Crystal record: DyTlSeTe (R3m)

This crystal was modelled from ErTlSeTe (R3m; itself made from TbTlSe2 by substitution) by replacing Er by Dy.

Structure relaxed by PBE in a DFT program. Relaxed separately: the machine-learned potential MACE-MPA-0.

Computing times, on virtual CPUs of a shared Intel Xeon (Granite Rapids) server
Method | k-points | One run
PBE | 10×10×10 | 81 s on 8 CPUs
HSEsol | 6×6×6 | 7.8 min on 8 CPUs
MACE-MPA-0 | n/a | under 1 s on 1 CPU
One run is the wall time to compute the 4-atom cell from scratch, at fixed geometry with those k-points, plus any analysis of its bands, orbitals and charges, which differs between methods.

The density of states is a broadened average over interpolated bands, and can be 20% or more from the value at the Fermi level itself. PBE: Without U the 4f levels lie too near the Fermi level. The Fermi velocity is from interpolated bands, which at times puts it 10 to 20% too low. The spins were started parallel, and another order may lie lower.

The crystal is trigonal (R3m). Its primitive cell in extended XYZ format, in Å:
4
Lattice="2.1632 3.7467 0 -2.1632 3.7467 0 0 -2.4978 7.9835" pbc="T T T"
Se 0 4.996 1.637
Te 0 0 6.259
Dy 0 0 0.157
Tl 0 2.498 3.923

Property | PBE | MACE-MPA-0
Formation energy (eV/atom) | −1.178 | −1.241
Spin moment per atom (μB) | 1.21 | n/a
Volume per atom (Å³) | 32.35 | 32.54
Bulk modulus (GPa) | n/a | 32
Density of states at E_F (states/eV per atom) | 1.66 | n/a
Mean Fermi velocity (10⁵ m/s) | 0.7 | n/a

It has no band gap in PBE, and the states at the Fermi level are mainly Dy f. r2SCAN in a DFT program has no result, as its electronic state failed the program's own checks.

At 0 K, MACE-MPA-0 finds no imaginary vibration in a supercell of 16 atoms.